Relaxed structures: LaFe

Films of LaFe with (11-20) faces were cut to different thicknesses. Each has the bulk's composition, and bare surfaces. The in-plane lattice was held at the bulk's, and all atoms relaxed.

The (11-20) surface of LaFe (R-3m), 3.9 Å film, spin-polarized, relaxed in PBEsol:
8
Lattice="7.4481 0.0074 0 -2.0923 6.4984 0 0 0 14.9706" pbc="T T F"
La 4.722 2.523 6.47
La 0.634 3.983 6.47
Fe -0.032 1.104 6.726
Fe 5.387 5.402 6.726
Fe 6.434 2.153 8.245
Fe -1.078 4.353 8.245
La 1.68 0.734 8.501
La 3.676 5.772 8.501

The (11-20) surface of LaFe (R-3m), 3.9 Å film, spin-polarized, relaxed in r2SCAN (doubtful):
8
Lattice="7.4627 -0.1696 0 -2.2513 6.9922 0 0 0 14.9706" pbc="T T F"
La 4.659 2.65 6.47
La 0.552 4.172 6.47
Fe -0.137 1.208 6.589
Fe 5.349 5.615 6.589
Fe 6.474 2.119 8.382
Fe -1.263 4.704 8.382
La 1.678 0.676 8.501
La 3.534 6.147 8.501

The (11-20) surface of LaFe (R-3m), 5.9 Å film, spin-polarized, relaxed in PBEsol:
12
Lattice="7.4481 0.0074 0 -2.0923 6.4984 0 0 0 16.9412" pbc="T T F"
La 4.762 2.654 6.403
La 0.594 3.852 6.403
Fe -0.148 1.166 6.713
Fe 5.504 5.34 6.713
La 1.836 0.677 8.471
Fe 6.572 2.157 8.471
Fe -1.216 4.349 8.471
La 3.52 5.829 8.471
Fe -0.148 1.166 10.228
Fe 5.504 5.34 10.228
La 4.762 2.654 10.538
La 0.594 3.852 10.538

The (11-20) surface of LaFe (R-3m), 5.9 Å film, spin-polarized, relaxed in r2SCAN (doubtful):
12
Lattice="7.4627 -0.1696 0 -2.2513 6.9922 0 0 0 16.9412" pbc="T T F"
La 4.672 2.675 6.439
La 0.539 4.147 6.439
Fe -0.171 1.227 6.485
Fe 5.382 5.595 6.485
La 1.785 0.648 8.471
Fe 6.605 2.094 8.471
Fe -1.394 4.729 8.471
La 3.426 6.175 8.471
Fe -0.171 1.227 10.456
La 4.672 2.675 10.502
La 0.539 4.147 10.502
Fe 5.382 5.595 10.456

The (11-20) surface of LaFe (R-3m), 7.9 Å film, spin-polarized, relaxed in PBEsol:
16
Lattice="7.4481 0.0074 0 -2.0923 6.4984 0 0 0 18.9118" pbc="T T F"
La 4.776 2.701 6.414
La 0.58 3.804 6.414
Fe -0.209 1.19 6.712
Fe 5.565 5.315 6.712
La 1.83 0.666 8.336
La 3.526 5.84 8.336
Fe 6.576 2.153 8.543
Fe -1.22 4.353 8.543
Fe -0.174 1.104 10.369
Fe 5.53 5.402 10.369
La 4.572 2.59 10.575
La 0.784 3.915 10.575
Fe 6.611 2.066 12.2
Fe -1.255 4.44 12.2
La 1.626 0.555 12.498
La 3.73 5.951 12.498

The (11-20) surface of LaFe (R-3m), 7.9 Å film, spin-polarized, relaxed in r2SCAN (doubtful):
16
Lattice="7.4627 -0.1696 0 -2.2513 6.9922 0 0 0 18.9118" pbc="T T F"
Fe -0.154 1.203 6.412
La 4.694 2.615 6.361
La 0.518 4.207 6.361
Fe 5.366 5.62 6.412
La 1.768 0.595 8.448
Fe 6.637 2.121 8.37
Fe -1.426 4.702 8.37
La 3.443 6.227 8.448
Fe -0.3 1.206 10.541
La 4.569 2.731 10.463
La 0.642 4.091 10.463
Fe 5.512 5.617 10.541
Fe 6.491 2.123 12.5
Fe -1.28 4.699 12.5
La 1.644 0.711 12.55
La 3.568 6.111 12.55
